Crystal record: Fe2NiPd (P4/nmm)

This crystal was built from Co2PtPd (P4/nmm) by replacing Pt by Ni, then replacing Co by Fe.

PBEsol: plane-wave DFT (VASP), gave the structure
HSE06: hybrid DFT (our DFT code), at the PBEsol geometry

Computing times, on virtual CPUs of a shared AMD EPYC server
Method | k-points | One run
PBEsol (VASP) | 14×14×3 | not given
r2SCAN (our DFT code) | 14×14×3 | 73 s on 1 CPU
HSE06 (our DFT code) | 11×11×3 | 53 s on 12 CPUs
PBEsol+DMFT (w2dynamics) | 16×16×4 | not given
One run is the wall time to compute the 8-atom cell from scratch, at fixed geometry with those k-points, plus any analysis of its bands, orbitals and charges, which differs between methods. DMFT's k-points and times are for primitive cells, which can have fewer atoms, and one run covers its bands and all the iterations of its loop.

The anisotropy is the energy with the spins across an axis, as a mean over such directions, less that with them along it. Here that axis is the crystal's main axis of symmetry. It is the spin-orbit part alone, with no dipolar or shape energy, for a perfectly ordered crystal at 0 K, from the magnetic force theorem on a finer k-mesh than the one listed (in the first method, 25×25×5). In tests on 17 metals, PBEsol gave the measured sign for 16, but came within a factor of two for only 10. HSE06 tends to make a metal's bands too wide and its moments too large, so a GGA is often nearer to measurement. Bulk Fe2NiPd was computed with parallel spins. At its relaxed geometry under PBEsol, the lower of two antiparallel starts ends within 15 meV per magnetic atom, so the true order is left open.

Tetragonal, P4/nmm (No. 129, origin choice 1), with a = 2.576 Å, c = 14.466 Å
Fe 2c (1/2, 0, 0.0626), 2c (1/2, 0, 0.2954)
Pd 2c (0, 1/2, 0.4259)
Ni 2c (0, 1/2, 0.1786)

At 0 K, PBEsol in our DFT code finds no imaginary vibration at the zone centre, though r2SCAN in our DFT code finds it unstable, with imaginary vibration at the zone centre (down to 55i cm⁻¹).

Property | PBEsol | HSE06
Formation energy (eV/atom) | −0.005 | n/a
Spin moment per atom (μB) | 1.59 | 1.84
Volume per atom (Å³) | 12.00 | n/a
Magnetocrystalline anisotropy (positive for an easy axis), in meV/atom | 0.043 | n/a

It has no band gap in PBEsol, and the states at the Fermi level are mainly Fe d. It has none in HSE06 either. r2SCAN in our DFT code disagrees on the magnetocrystalline anisotropy (positive for an easy axis), giving −0.018 meV/atom. The force field EAM has no result, as it relaxes the crystal to another structure. Dynamical mean-field theory (PBEsol+DMFT in w2dynamics; U = 6.6 eV and J = 0.82 eV on Fe d; U = 8.5 eV and J = 0.93 eV on Ni d; U = 5.1 eV and J = 0.7 eV on Pd d) describes the paramagnet at 600 K. Such results depend on U and J. The paramagnet is a bad metal, in which d electrons of Fe scatter too strongly to form quasiparticles, so it has no mass enhancement. It has unscreened d moments of up to 2.5 μB.